Relaxed structures: VMoPt14

One point defect at a time was put into VMoPt14: V-on-Pt antisite (site 5 of 5); H interstitial. The perfect cell has 32 atoms. Its lattice was held, and the atoms relaxed.

VMoPt14 (P4/mmm), spin-polarized, relaxed in r2SCAN:
{"group": "P4/mmm", "cell": {"a": 5.523, "c": 7.942}, "sites": [["Mo", "1c", 0.5, 0.5, 0], ["Pt", "1b", 0, 0, 0.5], ["Pt", "1d", 0.5, 0.5, 0.5], ["Pt", "2e", 0, 0.5, 0.5], ["Pt", "2f", 0, 0.5, 0], ["Pt", "8r", 0.2498, 0.2498, 0.2409], ["V", "1a", 0, 0, 0]]}

VMoPt14 (P4/mmm), spin-polarized, relaxed in PBEsol:
{"group": "P4/mmm", "cell": {"a": 5.503, "c": 7.849}, "sites": [["Mo", "1c", 0.5, 0.5, 0], ["Pt", "1b", 0, 0, 0.5], ["Pt", "1d", 0.5, 0.5, 0.5], ["Pt", "2e", 0, 0.5, 0.5], ["Pt", "2f", 0, 0.5, 0], ["Pt", "8r", 0.2492, 0.2492, 0.2406], ["V", "1a", 0, 0, 0]]}

A neutral V-on-Pt antisite (site 5 of 5) in VMoPt14 (P4/mmm), 32-atom cell, spin-polarized, relaxed in r2SCAN:
32
Lattice="-5.5227 5.5227 0 -5.5227 -5.5227 0 5.5227 0 7.9416" pbc="T T T"
Mo -8.276 -2.753 0.008
Pt -5.454 -2.845 0.025
V -5.526 -0.003 0.019
Pt -2.779 0.029 0.023
Pt -8.368 0.069 0.025
Pt -5.494 2.744 0.023
Pt -6.902 -1.379 1.872
Pt -4.129 -1.443 1.91
Pt -1.378 -1.378 1.896
Pt -6.966 1.394 1.91
Pt -4.136 1.386 1.94
Pt -1.312 1.368 1.91
Pt -4.155 4.211 1.91
V -4.136 -4.136 2.102
Pt -5.524 -2.764 3.945
Pt -2.786 -2.786 3.927
Pt -8.286 -0.001 3.945
Pt 0.013 0.013 3.939
Pt -5.538 -0.016 3.961
Pt -2.766 0.001 3.953
Pt -5.522 2.757 3.953
Pt -2.746 2.777 3.96
Pt -1.386 -4.13 6.021
Pt -4.13 -1.386 6.021
Pt -1.381 -1.381 6.033
Pt 1.361 -1.372 6.029
Pt -4.14 1.383 5.992
Pt -1.372 1.361 6.029
Pt 1.38 1.38 6.025
Pt -1.385 4.137 6.06
Mo -2.745 2.777 7.91
V -0.012 5.51 7.911

A neutral V-on-Pt antisite (site 5 of 5) in VMoPt14 (P4/mmm), 32-atom cell, spin-polarized, relaxed in PBEsol:
32
Lattice="-5.5032 5.5032 0 -5.5032 -5.5032 0 5.5032 0 7.8493" pbc="T T T"
Pt -5.432 -2.843 0.024
V -5.499 0.005 0.016
Pt -2.779 0.025 0.026
Pt -8.346 0.071 0.024
Pt -5.478 2.725 0.026
Mo -2.747 2.756 0.014
Pt -6.872 -1.368 1.845
Pt -4.119 -1.434 1.883
Pt -1.374 -1.374 1.872
Pt -6.937 1.384 1.883
Pt -4.129 1.374 1.924
Pt -1.298 1.354 1.88
Pt -4.15 4.205 1.88
V -4.12 -4.12 2.109
Pt -5.5 -2.756 3.893
Pt -2.776 -2.776 3.88
Pt -8.259 0.003 3.893
Pt -5.518 -0.015 3.915
Pt -2.746 -0.001 3.913
Pt 0.022 0.022 3.884
Pt -5.504 2.757 3.913
Pt -2.733 2.77 3.911
Pt -4.128 1.375 5.918
Pt -1.381 -4.118 5.954
Pt -4.118 -1.381 5.954
Pt -1.371 -1.371 5.972
Pt 1.354 -1.362 5.961
Pt -1.362 1.354 5.961
Pt 1.372 1.372 5.961
Pt -1.371 4.133 5.988
Mo -2.738 2.765 7.817
V -0.024 5.479 7.792

A neutral H interstitial in VMoPt14 (P4/mmm), 32-atom cell, spin-polarized, relaxed in r2SCAN:
{"group": "Imm2", "cell": {"a": 7.81, "b": 15.883, "c": 7.81}, "sites": [["H", "2a", 0, 0, 0.7142], ["Mo", "4d", 0, 0.2501, 0.5006], ["Pt", "2a", 0, 0, 0.005], ["Pt", "2a", 0, 0, 0.4943], ["Pt", "2b", 0, 0.5, 0.5017], ["Pt", "2b", 0, 0.5, 0.9998], ["Pt", "4c", 0.246, 0.5, 0.2523], ["Pt", "4c", 0.2483, 0.5, 0.7502], ["Pt", "4d", 0, 0.13, 0.2505], ["Pt", "4d", 0, 0.1325, 0.7531], ["Pt", "4d", 0, 0.3701, 0.7512], ["Pt", "4d", 0, 0.3703, 0.2508], ["Pt", "8e", 0.2487, 0.2498, 0.2513], ["Pt", "8e", 0.2493, 0.3698, 0.0009], ["Pt", "8e", 0.2495, 0.37, 0.5016], ["V", "4d", 0, 0.2503, 0.0014]]}

A neutral H interstitial in VMoPt14 (P4/mmm), 32-atom cell, spin-polarized, relaxed in PBEsol:
{"group": "Imm2", "cell": {"a": 7.783, "b": 15.699, "c": 7.783}, "sites": [["H", "2a", 0, 0, 0.7273], ["Mo", "4d", 0, 0.2501, 0.5001], ["Pt", "2a", 0, 0, 0.0046], ["Pt", "2a", 0, 0, 0.4953], ["Pt", "2b", 0, 0.5, 0.502], ["Pt", "2b", 0, 0.5, 0.9991], ["Pt", "4c", 0.2456, 0.5, 0.2515], ["Pt", "4c", 0.2486, 0.5, 0.7503], ["Pt", "4d", 0, 0.13, 0.2496], ["Pt", "4d", 0, 0.1324, 0.7528], ["Pt", "4d", 0, 0.3698, 0.7514], ["Pt", "4d", 0, 0.3702, 0.2498], ["Pt", "8e", 0.2485, 0.2499, 0.2505], ["Pt", "8e", 0.2487, 0.3698, 0.0003], ["Pt", "8e", 0.2499, 0.1301, 0.0011], ["V", "4d", 0, 0.2503, 0.0014]]}
